CeNi2In (Fm-3m)

This crystal was built from CeAu2In (Fm-3m) by replacing Au by Ni.

How was it computed?
PBEsol: plane-wave DFT (GPAW), gave the structure
HSE06: hybrid DFT (VASP), at the PBEsol geometry
SevenNet-0: machine-learned potential, relaxed for itself
r2SCAN: meta-GGA DFT (VASP), relaxed for itself

Computing times, on virtual CPUs of a shared Intel Xeon server
Method | k-points | One run
PBEsol (GPAW) | 10×10×10 | 2.6 min on 2 CPUs
r2SCAN (VASP) | 10×10×10 | not given
HSE06 (VASP) | 8×8×8 | not given
SevenNet-0 | n/a | under 1 s on 1 CPU
One run is the wall time to compute the 4-atom cell from scratch, at fixed geometry with those k-points, plus any analysis of its bands, orbitals and charges, which differs between methods. HSE06 (VASP) takes its exact exchange from every second k-point along each axis.

A machine-learned potential finds that this structure, once disturbed, distorts and gains at least 38 meV per atom. The properties listed below are for a state with no moment on Ni. The Fermi velocity is from interpolated bands, which at times puts it 10 to 20% too low. HSE06 tends to make a metal's bands too wide and its moments too large, so a GGA is often nearer to measurement. The density of states is a broadened average over interpolated bands, and can be 20% or more from the value at the Fermi level itself.

Where are the atoms?
The crystal is cubic (Fm-3m). Its primitive cell in fractional coordinates:
a, b, c = 4.589, 4.589, 4.589 Å; α, β, γ = 60°, 60°, 60°
In 0.5 0.5 0.5
Ce 0 0 0
Ni 0.25 0.25 0.25
Ni 0.75 0.75 0.75

What is known of its stability?
At 0 K, PBEsol finds it unstable, with imaginary vibration at the zone centre (down to 61i cm⁻¹).

What does the calculation predict?
Formation energy (eV/atom): PBEsol gives −0.314, SevenNet-0 gives −0.400, r2SCAN gives −0.309
Volume per atom (Å³): PBEsol gives 17.08, SevenNet-0 gives 17.76, r2SCAN gives 17.50
Bulk modulus (GPa): SevenNet-0 gives 99
Density of states at E_F (states/eV per atom): PBEsol gives 1.34, HSE06 gives 0.79, r2SCAN gives 1.27
Highest phonon at Γ (cm⁻¹): PBEsol gives 157, SevenNet-0 gives 117, r2SCAN gives 156
Mean Fermi velocity (10⁵ m/s): PBEsol gives 2.7, HSE06 gives 4.8, r2SCAN gives 2.9

It has no band gap in PBEsol, and the states at the Fermi level are mainly Ce f and Ni d. It has none in HSE06 either.